Relaxed structures: Mg2RuIn

In Mg2RuIn, a fraction x of the In atoms was replaced by Al. Every composition used one cell of 16 atoms with 4 of these sites, and the atoms and the lattice relaxed.

Mg2RuIn (Cmcm), relaxed in r2SCAN (VASP):
{"group": "Cmcm", "cell": {"a": 4.605, "b": 8.011, "c": 8.37}, "sites": [["In", "4c", 0, 0.0001, 0.75], ["Mg", "8f", 0, 0.3336, 0.5763], ["Ru", "4c", 0, 0.3324, 0.25]]}

Mg2RuIn (Cmcm), relaxed in PBEsol (VASP):
{"group": "Cmcm", "cell": {"a": 4.583, "b": 7.972, "c": 8.355}, "sites": [["In", "4c", 0, 0.0001, 0.75], ["Mg", "8f", 0, 0.3336, 0.5762], ["Ru", "4c", 0, 0.3325, 0.25]]}

Mg8Ru4AlIn3 (Imm2), relaxed in PBEsol (VASP):
{"group": "Imm2", "cell": {"a": 4.507, "b": 16.784, "c": 7.894}, "sites": [["Al", "2b", 0, 0.5, 0.0027], ["In", "2a", 0, 0, 0], ["In", "4d", 0, 0.2485, 0.999], ["Mg", "4d", 0, 0.0856, 0.3399], ["Mg", "4d", 0, 0.1638, 0.6646], ["Mg", "4d", 0, 0.3383, 0.6671], ["Mg", "4d", 0, 0.4136, 0.3264], ["Ru", "2a", 0, 0, 0.6563], ["Ru", "2b", 0, 0.5, 0.6853], ["Ru", "4d", 0, 0.2502, 0.3308]]}

Mg4Ru2AlIn (C2/m), relaxed in PBEsol (VASP):
{"group": "C2/m", "cell": {"a": 18.613, "b": 4.425, "c": 7.789, "beta": 114.71}, "sites": [["Al", "4i", 0.1259, 0, 0.13], ["In", "4i", 0.1237, 0.5, 0.6238], ["Mg", "4i", 0.0371, 0, 0.3628], ["Mg", "4i", 0.0401, 0.5, 0.8812], ["Mg", "4i", 0.2105, 0, 0.5386], ["Mg", "4i", 0.2122, 0.5, 0.0521], ["Ru", "4i", 0.125, 0, 0.812], ["Ru", "4i", 0.1255, 0.5, 0.2822]]}

Mg8Ru4Al3In (Imm2), relaxed in PBEsol (VASP):
{"group": "Imm2", "cell": {"a": 4.381, "b": 17.006, "c": 7.645}, "sites": [["Al", "2a", 0, 0, 0.0036], ["Al", "4d", 0, 0.2506, 0.9993], ["In", "2b", 0, 0.5, 0.9984], ["Mg", "4d", 0, 0.0872, 0.3268], ["Mg", "4d", 0, 0.164, 0.6664], ["Mg", "4d", 0, 0.334, 0.6654], ["Mg", "4d", 0, 0.4131, 0.3393], ["Ru", "2a", 0, 0, 0.6855], ["Ru", "2b", 0, 0.5, 0.654], ["Ru", "4d", 0, 0.2495, 0.3321]]}

Mg2RuAl (Cmcm), relaxed in r2SCAN (VASP):
{"group": "Cmcm", "cell": {"a": 4.325, "b": 7.495, "c": 8.622}, "sites": [["Al", "4c", 0, 0.0004, 0.25], ["Mg", "8f", 0, 0.3333, 0.5795], ["Ru", "4c", 0, 0.3333, 0.25]]}

Mg2RuAl (Cmcm), relaxed in PBEsol (VASP):
{"group": "Cmcm", "cell": {"a": 4.324, "b": 7.494, "c": 8.573}, "sites": [["Al", "4c", 0, 0.0003, 0.25], ["Mg", "8f", 0, 0.3333, 0.5788], ["Ru", "4c", 0, 0.3333, 0.25]]}
